Crystal record: VGeBi (I4mm)

This crystal was derived from NbGeAs (I4mm) by replacing Nb by V, then replacing As by Bi.

Method
We optimised the atoms and lattice with plane-wave r2SCAN in our DFT code, keeping the symmetry. We then ran RPA@r2SCAN (VASP) on the result. For comparison we relaxed it with the hybrid HSE06 (our DFT code) and PBEsol (our DFT code).

Computing times, on virtual CPUs of a shared AMD EPYC server
Method | k-points | One run
r2SCAN (our DFT code) | 13×13×13 | 61 s on 1 CPU
r2SCAN (VASP) | 13×13×13 | not given
PBEsol (our DFT code) | 13×13×13 | 43 s on 1 CPU
SCAN (VASP) | 13×13×13 | not given
HSE06 (our DFT code) | 11×11×11 | 40 s on 6 CPUs
HSEsol (our DFT code) | 11×11×11 | 42 s on 6 CPUs
RPA@r2SCAN (VASP) | n/a | not given
PBEsol+DMFT (w2dynamics) | 16×16×16 | not given
One run is the wall time to compute the 3-atom cell from scratch, at fixed geometry with those k-points, plus any analysis of its bands, orbitals and charges, which differs between methods. The RPA's time for a cell covers about twenty starts of its program, on the primitive cell and several k-meshes, which count as one run. DMFT's k-points and times are for primitive cells, which can have fewer atoms, and one run covers its bands and all the iterations of its loop.

The RPA's numerical error is about 5 meV per atom in a crystal with a clear gap and 15 in one without, or at times three times that, so it doesn't resolve smaller differences. The Fermi velocity is from interpolated bands, which at times puts it 10 to 20% too low. HSE06 tends to make a metal's bands too wide and its moments too large, so a GGA is often nearer to measurement. The density of states is a broadened average over interpolated bands, and can be 20% or more from the value at the Fermi level itself.

Properties
Property | r2SCAN | HSE06 | PBEsol | RPA@r2SCAN
Formation energy (eV/atom) | 0.246 | 0.219 | 0.122 | 0.139
Volume per atom (Å³) | 19.51 | 18.98 | 18.76 | n/a
Bulk modulus (GPa) | n/a | 82 | 88 | n/a
Density of states at E_F (states/eV per atom) | 0.84 | 0.59 | 0.83 | n/a
Shear modulus (GPa) | n/a | 44 | 47 | n/a
Debye temperature from elasticity (K) | n/a | 263 | 274 | n/a
Highest phonon at Γ (cm⁻¹) | 243 | 250 | 246 | n/a
Mean Fermi velocity (10⁵ m/s) | 3.7 | 4.8 | 3.8 | n/a

It has no band gap in r2SCAN, and the states at the Fermi level are mainly V d. It has none in HSE06 or HSEsol either. Dynamical mean-field theory (PBEsol+DMFT in w2dynamics; U = 4.9 eV and J = 0.64 eV on V d) describes the paramagnet at 600 K. Such results depend on U and J. The paramagnet is a Fermi liquid. It has a mass enhancement of 1.6 and unscreened d moments of up to 0.7 μB.

Stability
At 0 K, r2SCAN finds no imaginary vibration at the zone centre. In r2SCAN it is unstable against its elements.

Structure
data_VGeBi
_symmetry_space_group_name_H-M 'I4mm'
_symmetry_Int_Tables_number 107
_cell_length_a 3.407
_cell_length_b 3.407
_cell_length_c 10.083
_cell_angle_alpha 90
_cell_angle_beta 90
_cell_angle_gamma 90
loop_
_atom_site_label
_atom_site_fract_x
_atom_site_fract_y
_atom_site_fract_z
Ge1 0 0 0.6267
Bi1 0 0 0.3453
V1 0 0 0.0393